Crystal record: SrYAl3Ga (R3m)

This crystal was derived from SrYAl4 (F-43m) by replacing 25% of the Al by Ga in an ordered pattern.

Structure relaxed by r2SCAN in a DFT program. Relaxed separately: the hybrid HSE06, PBEsol and the machine-learned potential SevenNet-l3i5.

Computing times, on virtual CPUs of a shared AMD EPYC server
Method | k-points | One run
r2SCAN | 8×8×8 | 45 s on 1 CPU
PBEsol | 8×8×8 | 33 s on 1 CPU
r2SCAN+D3(BJ) | 8×8×8 | 31 s on 1 CPU
HSE06 | 7×7×7 | 82 s on 4 CPUs
SevenNet-l3i5 | n/a | under 1 s on 1 CPU
One run is the wall time to compute the 6-atom cell from scratch, at fixed geometry with those k-points, plus any analysis of its bands, orbitals and charges, which differs between methods.

HSE06 tends to make a metal's bands too wide and its moments too large, so a GGA is often nearer to measurement. The density of states is a broadened average over interpolated bands, and can be 20% or more from the value at the Fermi level itself.

Property | r2SCAN | HSE06 | PBEsol | SevenNet-l3i5
Formation energy (eV/atom) | −0.430 | −0.421 | −0.414 | −0.412
Volume per atom (Å³) | 21.34 | 21.53 | 20.86 | 21.65
Bulk modulus (GPa) | n/a | 64 | 67 | 64
Density of states within 0.4 eV of E_F (states/eV per atom) | 0.48 | 0.43 | 0.52 | n/a
Shear modulus (GPa) | n/a | 45 | 48 | 24
Debye temperature from elasticity (K) | n/a | 388 | 398 | 286

It has no band gap in r2SCAN, and the states at the Fermi level are mainly Al p and Y d. It has none in HSE06 either.

At 0 K, r2SCAN finds no imaginary vibration at the zone centre. Its r2SCAN energy of mixing from SrYAl4 and SrYGa4 in the F-43m structure is −8 meV/atom.

The crystal is trigonal, R3m (No. 160, hexagonal axes), with a = 5.635 Å, c = 13.972 Å. Its sites are Ga 3a (0, 0, 0.6247); Al 9b (0.0012, 0.5006, 0.1255); Sr 3a (0, 0, 0.9996); Y 3a (0, 0, 0.2492).